Crystal record: Hg2GeSe4 (Ama2)

This crystal was modelled from Hg2SnSe4 (I-4) by replacing Sn by Ge, then rearranging the Ge and Hg atoms into a pattern of space group Ama2.

Structure relaxed by LDA in the program VASP.

Computing times, on virtual CPUs of a shared server
Method | k-points | One run
LDA (VASP) | 5×5×4 | 3.1 min on 8 CPUs
r2SCAN (VASP) | 5×5×4 | 4.6 min on 12 CPUs
One run is the wall time to compute the 14-atom cell from scratch, at fixed geometry with those k-points, plus any analysis of its bands, orbitals and charges, which differs between methods.

data_Hg2GeSe4
_symmetry_space_group_name_H-M 'Ama2'
_symmetry_Int_Tables_number 40
_cell_length_a 7.897
_cell_length_b 7.865
_cell_length_c 11.711
_cell_angle_alpha 90
_cell_angle_beta 90
_cell_angle_gamma 90
loop_
_atom_site_label
_atom_site_fract_x
_atom_site_fract_y
_atom_site_fract_z
Se1 0.75 0.0752 0.3555
Se2 0.25 0.0082 0.8811
Se3 0.5337 0.2383 0.131
Ge1 0 0 0.0106
Hg1 0 0 0.4882
Hg2 0.25 0.2116 0.2527

Hg has 4 Se at 2.56 to 2.77 Å; Ge has 4 Se at 2.36 to 2.49 Å.

In LDA another ordering, of space group C2, lies 94 meV/atom lower.

Property | LDA
Formation energy (eV/atom) | −0.131
Volume per atom (Å³) | 25.98

It has no band gap in LDA. The machine-learned potential PET-OMAD-S has no result, as its relaxation didn't settle in 90 steps.